Relaxed structures: Al2O3

Films of Al2O3 with (100) faces were cut to different thicknesses. Each has the bulk's composition, and bare surfaces. The in-plane lattice was held at the bulk's, and all atoms relaxed.

The (100) surface of Al2O3 (C2/m), 5.8 Å film, relaxed in PBE (VASP):
10
Lattice="2.9412 0 0 0 5.6708 0 0 0 17.0188" pbc="T T F"
O 1.471 1.641 6.546
O 1.471 4.087 6.546
Al 0 2.864 6.836
Al 1.471 0.029 7.329
O 0 0.029 8.333
O 0 2.864 8.686
Al 1.471 2.864 9.69
Al 0 0.029 10.183
O 1.471 1.252 10.473
O 1.471 4.477 10.473

The (100) surface of Al2O3 (C2/m), 11.6 Å film, relaxed in PBE (VASP):
20
Lattice="2.9412 0 0 0 5.6708 0 0 0 22.8048" pbc="T T F"
O 1.471 4.091 6.548
O 1.471 1.627 6.571
Al 0 2.863 6.814
Al 1.471 0.018 7.387
O 0 0.002 8.404
O 0 2.887 8.651
Al 1.471 2.852 9.625
Al 0 0.083 10.307
O 1.471 1.27 10.403
O 1.471 4.417 10.513
O 0 5.593 12.291
O 0 3.07 12.402
Al 1.471 4.256 12.498
Al 0 1.487 13.18
O 1.471 1.453 14.154
O 1.471 4.337 14.401
Al 0 4.321 15.418
Al 1.471 1.476 15.99
O 0 2.712 16.234
O 0 0.248 16.257

The (100) surface of Al2O3 (C2/m), 17.4 Å film, relaxed in PBE (VASP):
30
Lattice="2.9412 0 0 0 5.6708 0 0 0 28.5909" pbc="T T F"
O 1.471 4.093 6.544
O 1.471 1.627 6.57
Al 0 2.865 6.809
Al 1.471 0.019 7.388
O 0 -0.001 8.405
O 0 2.891 8.645
Al 1.471 2.852 9.617
Al 0 0.095 10.312
O 1.471 1.27 10.389
O 1.471 4.41 10.52
O 0 5.602 12.293
O 0 3.05 12.428
Al 1.471 4.247 12.478
Al 0 1.475 13.242
O 1.471 1.425 14.229
O 1.471 4.361 14.361
Al 0 4.311 15.349
Al 1.471 1.539 16.113
O 0 2.736 16.163
O 0 0.184 16.298
O 1.471 1.376 18.071
O 1.471 4.516 18.201
Al 0 0.02 18.279
Al 1.471 2.934 18.974
O 0 2.894 19.945
O 0 0.115 20.186
Al 1.471 0.096 21.203
Al 0 2.921 21.782
O 1.471 1.693 22.047
O 1.471 4.158 22.021
